Relaxed structures: Nb2WCN2

In Nb2WCN2, one N atom in 8 (next to 6 Nb) was replaced by O, P or S. All runs used one cell of 24 atoms, in which the atoms and the lattice relaxed.

O substituting for N (next to 6 Nb) in Nb2WCN2 (P3m1), 1 in 8, relaxed in PBEsol (Quantum ESPRESSO):
{"group": "P3m1", "cell": {"a": 5.844, "c": 8.578}, "sites": [["C", "1a", 0, 0, 0.6753], ["C", "3d", 0.0004, 0.5002, 0.6754], ["N", "1a", 0, 0, 0.9963], ["N", "3d", 0.0006, 0.5003, 0.3296], ["N", "3d", 0.0008, 0.5004, 0.996], ["Nb", "1c", "2/3", "1/3", 0.1653], ["Nb", "1c", "2/3", "1/3", 0.5006], ["Nb", "3d", 0.1678, 0.3356, 0.5026], ["Nb", "3d", 0.1681, 0.3363, 0.1638], ["O", "1a", 0, 0, 0.3299], ["W", "1c", "2/3", "1/3", 0.8325], ["W", "3d", 0.1665, 0.333, 0.8326]]}

P substituting for N (next to 6 Nb) in Nb2WCN2 (P3m1), 1 in 8, relaxed in PBEsol (Quantum ESPRESSO):
{"group": "P3m1", "cell": {"a": 5.917, "c": 8.682}, "sites": [["C", "1a", 0, 0, 0.6776], ["C", "3d", 0.5022, 0.0043, 0.6796], ["N", "1a", 0, 0, 0.9912], ["N", "3d", 0.003, 0.5015, 0.3288], ["N", "3d", 0.5019, 0.0039, 0.9915], ["Nb", "1c", "2/3", "1/3", 0.1662], ["Nb", "1c", "2/3", "1/3", 0.5006], ["Nb", "3d", 0.1733, 0.3466, 0.1589], ["Nb", "3d", 0.1737, 0.3473, 0.5078], ["P", "1a", 0, 0, 0.3335], ["W", "1c", "2/3", "1/3", 0.8331], ["W", "3d", 0.1657, 0.3313, 0.8327]]}

S substituting for N (next to 6 Nb) in Nb2WCN2 (P3m1), 1 in 8, relaxed in PBEsol (Quantum ESPRESSO):
{"group": "P3m1", "cell": {"a": 5.91, "c": 8.67}, "sites": [["C", "1a", 0, 0, 0.6771], ["C", "3d", 0.5014, 0.0029, 0.6785], ["N", "1a", 0, 0, 0.9924], ["N", "3d", 0.0037, 0.5019, 0.3289], ["N", "3d", 0.5013, 0.0026, 0.9928], ["Nb", "1c", "2/3", "1/3", 0.1658], ["Nb", "1c", "2/3", "1/3", 0.5007], ["Nb", "3d", 0.1731, 0.3461, 0.1587], ["Nb", "3d", 0.1731, 0.3463, 0.5078], ["S", "1a", 0, 0, 0.3335], ["W", "1c", "2/3", "1/3", 0.8331], ["W", "3d", 0.1658, 0.3315, 0.8325]]}
